Relaxed structures: Sn2GeSiO8

A uniaxial stress strained Sn2GeSiO8 along [100]. Positive strain is tensile. Indices refer to the conventional cell of the ordered crystal (C2). The atoms and the rest of the lattice relaxed, so that the only stress is the imposed one.

Sn2GeSiO8 (C2), -3% uniaxial strain along [100], relaxed in PBEsol (VASP):
{"group": "C2", "cell": {"a": 6.804, "b": 7.028, "c": 7.71, "beta": 90.43}, "sites": [["Ge", "2a", 0, 0.8368, 0], ["O", "4c", 0.0017, 0.718, 0.2013], ["O", "4c", 0.0053, 0.2794, 0.3173], ["O", "4c", 0.1981, 0.029, 0.5214], ["O", "4c", 0.2122, 0.9782, 0.9748], ["Si", "2b", 0, 0.1599, 0.5], ["Sn", "4c", 0.1694, 0.497, 0.2554]]}

Sn2GeSiO8 (C2), -1.5% uniaxial strain along [100], relaxed in PBEsol (VASP):
{"group": "C2", "cell": {"a": 6.909, "b": 7.026, "c": 7.693, "beta": 90.4}, "sites": [["Ge", "2a", 0, 0.8361, 0], ["O", "4c", 0.004, 0.7157, 0.2008], ["O", "4c", 0.0079, 0.2815, 0.3176], ["O", "4c", 0.1947, 0.0298, 0.5228], ["O", "4c", 0.2088, 0.9774, 0.9741], ["Si", "2b", 0, 0.1609, 0.5], ["Sn", "4c", 0.1719, 0.4971, 0.2553]]}

Sn2GeSiO8 (C2), +1.5% uniaxial strain along [100], relaxed in PBEsol (VASP):
{"group": "C2", "cell": {"a": 7.12, "b": 7.033, "c": 7.652, "beta": 90.34}, "sites": [["Ge", "2a", 0, 0.8343, 0], ["O", "4c", 0.0087, 0.7113, 0.2001], ["O", "4c", 0.0132, 0.2854, 0.3181], ["O", "4c", 0.1883, 0.032, 0.5255], ["O", "4c", 0.2023, 0.9752, 0.9726], ["Si", "2b", 0, 0.1633, 0.5], ["Sn", "4c", 0.1763, 0.4973, 0.2552]]}

Sn2GeSiO8 (C2), +3% uniaxial strain along [100], relaxed in PBEsol (VASP):
{"group": "C2", "cell": {"a": 7.225, "b": 7.032, "c": 7.629, "beta": 90.32}, "sites": [["Ge", "2a", 0, 0.8336, 0], ["O", "4c", 0.0109, 0.7094, 0.1999], ["O", "4c", 0.0158, 0.2871, 0.3183], ["O", "4c", 0.1852, 0.0329, 0.527], ["O", "4c", 0.1993, 0.9743, 0.9719], ["Si", "2b", 0, 0.1642, 0.5], ["Sn", "4c", 0.1783, 0.4974, 0.2551]]}

Sn2GeSiO8 (C2), +3% uniaxial strain along [100], other dimensions held, relaxed in PBEsol (VASP):
{"group": "C2", "cell": {"a": 7.225, "b": 7.009, "c": 7.675, "beta": 90.36}, "sites": [["Ge", "2a", 0, 0.8334, 0], ["O", "4c", 0.0116, 0.7095, 0.1991], ["O", "4c", 0.0163, 0.287, 0.319], ["O", "4c", 0.1852, 0.0327, 0.5276], ["O", "4c", 0.1993, 0.9746, 0.971], ["Si", "2b", 0, 0.1643, 0.5], ["Sn", "4c", 0.1793, 0.4973, 0.255]]}
